Crystal record: Hg3Sb2AsP3 (Cm)

Hg3Sb2AsP3 was built from HgAsP (R3m) by replacing 66.7% of the As by Sb in an ordered pattern.

Method
Structure relaxed by rVV10 in our DFT code. Relaxed separately: r2SCAN+D3(BJ) (our DFT code).

Computing times, on virtual CPUs of a shared Intel Xeon server
Method | k-points | One run
rVV10 (our DFT code) | 7×7×5 | 4.4 min on 1 CPU
r2SCAN+D3(BJ) (our DFT code) | 7×7×5 | 3.5 min on 1 CPU
HSE06+D3(BJ) (VASP) | 6×6×6 | not given
One run is the wall time to compute the 9-atom cell from scratch, at fixed geometry with those k-points, plus any analysis of its bands, orbitals and charges, which differs between methods. HSE06+D3(BJ) (VASP) takes its exact exchange from every second k-point along each axis.

Spin-orbit coupling is left out of the properties listed below, though the crystal holds Hg and Sb. The formation energy's elemental references include orthorhombic P. The density of states is a broadened average over interpolated bands, and can be 20% or more from the value at the Fermi level itself. The geometry comes from the rVV10 functional, which tends to make lattice constants too large, by up to about 3%.

Properties
Property | Method and value
Band gap (eV) | rVV10 gives 0.00, r2SCAN+D3(BJ) gives 0.10
Formation energy (eV/atom) | rVV10 gives 0.090, r2SCAN+D3(BJ) gives 0.107
Volume per atom (Å³) | rVV10 gives 28.38, r2SCAN+D3(BJ) gives 27.16
Density of states within 0.4 eV of E_F (states/eV per atom) | rVV10 gives 0.11

It has no band gap in rVV10.

Stability
At 0 K, rVV10 finds no imaginary vibration at the zone centre, though r2SCAN+D3(BJ) finds a vibration that is very soft or unstable. In rVV10 it is unstable against its elements.

Structure
{"space_group": "Cm (No. 8)", "abc_angstrom": [6.371, 11.036, 7.573], "angles": [90, 106.37, 90], "sites": [["P", "4b", 0.1349, 0.3406, 0.3842], ["P", "2a", 0.1142, 0, 0.3878], ["Sb", "4b", 0.3631, 0.1673, 0.5869], ["As", "2a", 0.8529, 0, 0.5641], ["Hg", "4b", 0.3457, 0.3378, 0.0044], ["Hg", "2a", 0.3141, 0, 0.0031]]}